Crystal record: Zr2TaMoC4 (R3m)

The starting structure is that of Zr2NbMoC4 (R3m), with Nb replaced by Ta.

Structure relaxed by r2SCAN in our DFT code. Also run on that structure: the hybrid HSE06 (our DFT code). Relaxed separately: PBEsol (our DFT code) and the machine-learned potential SevenNet-l3i5.

Computing times, on virtual CPUs of a shared AMD EPYC server
Method | k-points | One run
r2SCAN (our DFT code) | 13×13×13 | 3.3 min on 1 CPU
r2SCAN (VASP) | 13×13×13 | not given
PBEsol (our DFT code) | 13×13×13 | 2 min on 1 CPU
r2SCAN+SOC (our DFT code) | 13×13×13 | 4.8 min on 2 CPUs
HSE06 (our DFT code) | 12×12×12 | 91 s on 16 CPUs
HISS (our DFT code) | 12×12×12 | 92 s on 16 CPUs
SevenNet-l3i5 | n/a | under 1 s on 1 CPU
One run is the wall time to compute the 8-atom cell from scratch, at fixed geometry with those k-points, plus any analysis of its bands, orbitals and charges, which differs between methods.

The formation energy's elemental references include diamond-cubic C. HSE06 tends to make a metal's bands too wide and its moments too large, so a GGA is often nearer to measurement. The density of states is a broadened average over interpolated bands, and can be 20% or more from the value at the Fermi level itself.

The crystal is trigonal (R3m). Its primitive cell in extended XYZ format, in Å:
8
Lattice="1.6139 2.7953 0 -1.6139 2.7953 0 0 -1.8635 10.4617" pbc="T T T"
C 0 0 7.861
C 0 1.864 5.078
C 0 0 0.163
C 0 3.727 2.594
Zr 0 3.727 6.5
Zr 0 1.864 9.245
Mo 0 1.864 1.366
Ta 0 0 3.808

Property | r2SCAN | HSE06 | PBEsol | SevenNet-l3i5
Formation energy (eV/atom) | −0.704 | n/a | −0.631 | −0.583
Volume per atom (Å³) | 11.80 | n/a | 11.54 | 11.94
Bulk modulus (GPa) | n/a | n/a | 290 | 272
Density of states at E_F (states/eV per atom) | 0.32 | 0.25 | 0.34 | n/a
Shear modulus (GPa) | n/a | n/a | 194 | 141
Debye temperature from elasticity (K) | n/a | n/a | 673 | 581
Highest phonon at Γ (cm⁻¹) | n/a | n/a | 683 | 681

It has no band gap in r2SCAN, and the states at the Fermi level are mainly Mo d and C p. It has none in HSE06 or HISS either.

At 0 K, PBEsol finds no imaginary vibration at the zone centre, though SevenNet-l3i5 finds it unstable, with imaginary vibration in a supercell of 32 atoms (down to 37i cm⁻¹).